Relaxed structures: SrMnSbF

Biaxial strain was applied to SrMnSbF in the (001) plane. Positive strain is tensile. Indices refer to the conventional cell of the ordered crystal (P4/nmm). The atoms and the rest of the lattice relaxed, so that the only stress is the imposed one.

SrMnSbF (P4/nmm), spin-polarized, relaxed in r2SCAN (VASP):
{"group": "P4/nmm", "origin": 2, "cell": {"a": 4.325, "c": 9.48}, "sites": [["F", "2b", 0.25, 0.75, 0.5], ["Mn", "2a", 0.25, 0.75, 0], ["Sb", "2c", 0.25, 0.25, 0.1777], ["Sr", "2c", 0.25, 0.25, 0.6366]]}

SrMnSbF (P4/nmm), -0.75% biaxial strain in the (001) plane, spin-polarized, relaxed in r2SCAN (VASP):
{"group": "P4/nmm", "origin": 2, "cell": {"a": 4.293, "c": 9.559}, "sites": [["F", "2b", 0.25, 0.75, 0.5], ["Mn", "2a", 0.25, 0.75, 0], ["Sb", "2c", 0.25, 0.25, 0.1775], ["Sr", "2c", 0.25, 0.25, 0.6373]]}

SrMnSbF (P4/nmm), -0.75% biaxial strain in the (001) plane, spin-polarized, relaxed in PBEsol (VASP):
{"group": "P4/nmm", "origin": 2, "cell": {"a": 4.178, "c": 9.457}, "sites": [["F", "2b", 0.25, 0.75, 0.5], ["Mn", "2a", 0.25, 0.75, 0], ["Sb", "2c", 0.25, 0.25, 0.1726], ["Sr", "2c", 0.25, 0.25, 0.6422]]}

SrMnSbF (P4/nmm), +0.75% biaxial strain in the (001) plane, spin-polarized, relaxed in r2SCAN (VASP):
{"group": "P4/nmm", "origin": 2, "cell": {"a": 4.358, "c": 9.401}, "sites": [["F", "2b", 0.25, 0.75, 0.5], ["Mn", "2a", 0.25, 0.75, 0], ["Sb", "2c", 0.25, 0.25, 0.1779], ["Sr", "2c", 0.25, 0.25, 0.6359]]}

SrMnSbF (P4/nmm), +0.75% biaxial strain in the (001) plane, spin-polarized, relaxed in PBEsol (VASP):
{"group": "P4/nmm", "origin": 2, "cell": {"a": 4.241, "c": 9.278}, "sites": [["F", "2b", 0.25, 0.75, 0.5], ["Mn", "2a", 0.25, 0.75, 0], ["Sb", "2c", 0.25, 0.25, 0.1729], ["Sr", "2c", 0.25, 0.25, 0.6415]]}

SrMnSbF (P4/nmm), +1.5% biaxial strain in the (001) plane, spin-polarized, relaxed in r2SCAN (VASP):
{"group": "P4/nmm", "origin": 2, "cell": {"a": 4.39, "c": 9.319}, "sites": [["F", "2b", 0.25, 0.75, 0.5], ["Mn", "2a", 0.25, 0.75, 0], ["Sb", "2c", 0.25, 0.25, 0.1781], ["Sr", "2c", 0.25, 0.25, 0.635]]}

SrMnSbF (P4/nmm), +1.5% biaxial strain in the (001) plane, spin-polarized, relaxed in PBEsol (VASP):
{"group": "P4/nmm", "origin": 2, "cell": {"a": 4.272, "c": 9.189}, "sites": [["F", "2b", 0.25, 0.75, 0.5], ["Mn", "2a", 0.25, 0.75, 0], ["Sb", "2c", 0.25, 0.25, 0.173], ["Sr", "2c", 0.25, 0.25, 0.641]]}

SrMnSbF (P4/nmm), +1.5% biaxial strain in the (001) plane, other dimensions held, spin-polarized, relaxed in r2SCAN (VASP):
{"group": "P4/nmm", "origin": 2, "cell": {"a": 4.39, "c": 9.481}, "sites": [["F", "2b", 0.25, 0.75, 0.5], ["Mn", "2a", 0.25, 0.75, 0], ["Sb", "2c", 0.25, 0.25, 0.1767], ["Sr", "2c", 0.25, 0.25, 0.6349]]}

SrMnSbF (P4/nmm), +1.5% biaxial strain in the (001) plane, other dimensions held, spin-polarized, relaxed in PBEsol (VASP):
{"group": "P4/nmm", "origin": 2, "cell": {"a": 4.272, "c": 9.368}, "sites": [["F", "2b", 0.25, 0.75, 0.5], ["Mn", "2a", 0.25, 0.75, 0], ["Sb", "2c", 0.25, 0.25, 0.1715], ["Sr", "2c", 0.25, 0.25, 0.6405]]}
